Crystal record: MgCuAgGeO4 (I-4)

This crystal was derived from MgAg2GeO4 (I-4) by replacing 50% of the Ag by Cu in an ordered pattern.

Method
VASP relaxed the cell in r2SCAN, with PBE PAW potentials (O, Mg, Cu, Ge_d, Ag), a 520 eV cutoff, Gaussian smearing of 0.1 eV. That geometry also served for TASK (VASP). A copy was also relaxed with PBEsol (Quantum ESPRESSO) and the machine-learned potential SevenNet-0.

Computing times, on virtual CPUs of a shared AMD EPYC server
Method | k-points | One run
r2SCAN (VASP) | 10×10×10 | not given
r2SCAN (GPAW) | 10×10×10 | 5 min on 8 CPUs
PBEsol (Quantum ESPRESSO) | 10×10×10 | not given
rSCAN (VASP) | 10×10×10 | not given
TASK (VASP) | 10×10×10 | not given
SevenNet-0 | n/a | under 1 s on 1 CPU
One run is the wall time to compute the 8-atom cell from scratch, at fixed geometry with those k-points, plus any analysis of its bands, orbitals and charges, which differs between methods.

A machine-learned potential finds that this structure, once disturbed, distorts and gains at least 10 meV per atom. TASK is a meta-GGA for band gaps, whose exchange depends strongly on the kinetic energy density, with LDA correlation. The density of states is a broadened average over interpolated bands, and can be 20% or more from the value at the Fermi level itself.

Structure
data_MgCuAgGeO4
_symmetry_space_group_name_H-M 'I-4'
_symmetry_Int_Tables_number 82
_cell_length_a 4.953
_cell_length_b 4.953
_cell_length_c 8.269
_cell_angle_alpha 90
_cell_angle_beta 90
_cell_angle_gamma 90
loop_
_atom_site_label
_atom_site_fract_x
_atom_site_fract_y
_atom_site_fract_z
O1 0.1857 0.2849 0.3791
Mg1 0 0 0.5
Ge1 0 0.5 0.25
Cu1 0 0 0
Ag1 0.5 0 0.25

Properties
Method | Formation energy (eV/atom) | Volume per atom (Å³) | Density of states within 0.4 eV of E_F (states/eV per atom)
r2SCAN | −1.511 | 12.68 | 0.60
PBEsol | −1.346 | 12.56 | 0.70
SevenNet-0 | −1.359 | 13.20 | n/a
TASK | n/a | n/a | 0.54

It has no band gap in r2SCAN, and the states at the Fermi level are mainly Cu d.

Stability
At 0 K, SevenNet-0 finds it unstable, with imaginary vibration at the zone centre (down to 62i cm⁻¹).